La2NiAgGe4 (Amm2)

La2NiAgGe4 was modelled from La2NiCuGe4 (Amm2) by replacing Cu by Ag.

How was it computed?
VASP relaxed the cell in PBEsol, with PBE PAW potentials (Ni, Ge_d, Ag, La), a 520 eV cutoff, Gaussian smearing of 0.1 eV. A copy was also relaxed with the machine-learned potential SevenNet-0.

Computing times, on virtual CPUs of a shared Intel Xeon server
Method | k-points | One run
PBEsol (VASP) | 8×8×8 | not given
mBEEF (VASP) | 8×8×8 | not given
r2SCAN (GPAW) | 8×8×8 | 75 min on 8 CPUs
SevenNet-0 | n/a | under 1 s on 1 CPU
One run is the wall time to compute the 8-atom cell from scratch, at fixed geometry with those k-points, plus any analysis of its bands, orbitals and charges, which differs between methods.

The properties listed below are for a state with no moment on Ni. The density of states is a broadened average over interpolated bands, and can be 20% or more from the value at the Fermi level itself.

Where are the atoms?
data_La2NiAgGe4
_symmetry_space_group_name_H-M 'Amm2'
_symmetry_Int_Tables_number 38
_cell_length_a 4.302
_cell_length_b 4.329
_cell_length_c 17.311
_cell_angle_alpha 90
_cell_angle_beta 90
_cell_angle_gamma 90
loop_
_atom_site_label
_atom_site_fract_x
_atom_site_fract_y
_atom_site_fract_z
Ni1 0 0 0.7903
Ag1 0.5 0 0.4357
Ge1 0 0 0.3503
Ge2 0 0 0.6549
Ge3 0.5 0 0.5788
Ge4 0.5 0 0.8509
La1 0 0 0.0019
La2 0.5 0 0.2137

What does the calculation predict?
Property | Method and value
Formation energy (eV/atom) | PBEsol gives −0.689, SevenNet-0 gives −0.662
Volume per atom (Å³) | PBEsol gives 20.15, SevenNet-0 gives 21.12
Bulk modulus (GPa) | SevenNet-0 gives 88
Density of states at E_F (states/eV per atom) | PBEsol gives 0.36

It has no band gap in PBEsol.

What is known of its stability?
At 0 K, SevenNet-0 finds no imaginary vibration in a supercell of 32 atoms.